Relaxed structures: NiGe

Films of NiGe with (100) faces were cut to different thicknesses. Each has the bulk's composition, and bare surfaces. The in-plane lattice was held at the bulk's, and all atoms relaxed.

The (100) surface of NiGe (Pnma), 5.4 Å film, relaxed in PBE (Quantum ESPRESSO):
8
Lattice="3.4775 0 0 0 5.8434 0 0 0 17.7502" pbc="T T F"
Ge 2.608 4.198 6.433
Ni 2.608 0.591 7.666
Ni 0.869 4.698 7.878
Ge 0.869 2.199 8.044
Ge 2.608 5.121 9.707
Ni 2.608 1.777 9.872
Ni 0.869 3.513 10.085
Ge 0.869 1.277 11.317

The (100) surface of NiGe (Pnma), 8.1 Å film, relaxed in PBE (Quantum ESPRESSO):
12
Lattice="3.4775 0 0 0 5.8434 0 0 0 20.4506" pbc="T T F"
Ge 2.608 3.512 6.564
Ni 2.608 1.15 7.528
Ni 0.869 4.839 7.602
Ge 0.869 2.415 8.444
Ge 2.608 5.34 9.217
Ni 2.608 1.866 10.196
Ni 0.869 3.977 10.254
Ge 0.869 0.504 11.234
Ge 2.608 3.428 12.007
Ni 2.608 1.004 12.849
Ni 0.869 4.694 12.923
Ge 0.869 2.332 13.887

The (100) surface of NiGe (Pnma), 10.8 Å film, relaxed in PBE (Quantum ESPRESSO):
16
Lattice="3.4775 0 0 0 5.8434 0 0 0 23.1509" pbc="T T F"
Ge 2.608 3.474 6.543
Ni 2.608 1.142 7.56
Ni 0.869 4.818 7.568
Ge 0.869 2.419 8.458
Ge 2.608 5.289 9.185
Ni 2.608 1.802 10.187
Ni 0.869 3.965 10.292
Ge 0.869 0.465 11.211
Ge 2.608 3.386 11.94
Ni 2.608 1.044 12.859
Ni 0.869 4.724 12.964
Ge 0.869 2.367 13.966
Ge 2.608 5.341 14.693
Ni 2.608 1.896 15.583
Ni 0.869 4.063 15.591
Ge 0.869 0.552 16.608
